Monoclinic Al2B4AsP5 from first principles

Al2B4AsP5 was derived from AlB2As3 (P3m1; itself made from BAs by substitution) by replacing 83.3% of the As by P in an ordered pattern.

How was it computed?
Structure relaxed by HSE06 in our DFT code. Relaxed separately: r2SCAN (our DFT code).

Computing times, on virtual CPUs of a shared AMD EPYC server
Method | k-points | One run
HSE06 (our DFT code) | 9×9×9 | 93 s on 12 CPUs
r2SCAN (our DFT code) | 9×9×9 | 2.2 min on 2 CPUs
MS-PBEl (VASP) | 9×9×9 | not given
r2SCAN+rVV10 (our DFT code) | 9×9×9 | 93 s on 2 CPUs
HISS (our DFT code) | 5×5×5 | 95 s on 2 CPUs
RPA@r2SCAN (VASP) | n/a | not given
One run is the wall time to compute the 12-atom cell from scratch, at fixed geometry with those k-points, plus any analysis of its bands, orbitals and charges, which differs between methods. The RPA's time for a cell covers about twenty starts of its program, on the primitive cell and several k-meshes, which count as one run.

The formation energy's elemental references include orthorhombic P.

What does the calculation predict?
Property | HSE06 | r2SCAN
Band gap (eV) | 0.92 | 0.60
Formation energy (eV/atom) | −0.261 | −0.264
Volume per atom (Å³) | 14.69 | 14.82
Harmonic-mean hole mass (m_e) | n/a | 0.35

In HSE06 the gap is indirect. PBEsol in our DFT code disagrees on the band gap, giving 0.03 eV. LDA in the program VASP disagrees on the band gap, giving 0.15 eV. The cohesive energies that follow leave out zero-point motion and spin-orbit coupling. Auxiliary-field quantum Monte Carlo (AFQMC, in our DFT code with VASP) gives a cohesive energy of 4.61 ± 0.06 eV/atom at the HSE06 geometry, while PBEsol gives 4.95, r2SCAN gives 4.58, Hartree-Fock gives 2.79 and the RPA on Hartree-Fock's orbitals gives 4.24.

What is known of its stability?
At 0 K, the machine-learned potential PET-OMat-S finds no imaginary vibration in a supercell of 24 atoms. The RPA's numerical error is about 5 meV per atom in a crystal with a clear gap and 15 in one without, or at times three times that, so it doesn't resolve smaller differences. In RPA@r2SCAN (VASP), at the HSE06 geometry, this crystal's formation energy from the elements is −0.313 eV/atom.

Where are the atoms?
data_Al2B4AsP5
_symmetry_space_group_name_H-M 'Cm'
_symmetry_Int_Tables_number 8
_cell_length_a 18.306
_cell_length_b 3.428
_cell_length_c 5.939
_cell_angle_alpha 90
_cell_angle_beta 108.92
_cell_angle_gamma 90
loop_
_atom_site_label
_atom_site_fract_x
_atom_site_fract_y
_atom_site_fract_z
B1 0.3805 0 0.3811
B2 0.8848 0 0.8839
B3 0.0365 0 0.7132
B4 0.536 0 0.193
Al1 0.7108 0 0.0427
Al2 0.2092 0 0.5439
P1 0.9992 0 0.9978
As1 0.4992 0 0.5005
P2 0.8472 0 0.1792
P3 0.3471 0 0.6817
P4 0.1498 0 0.8188
P5 0.6499 0 0.3142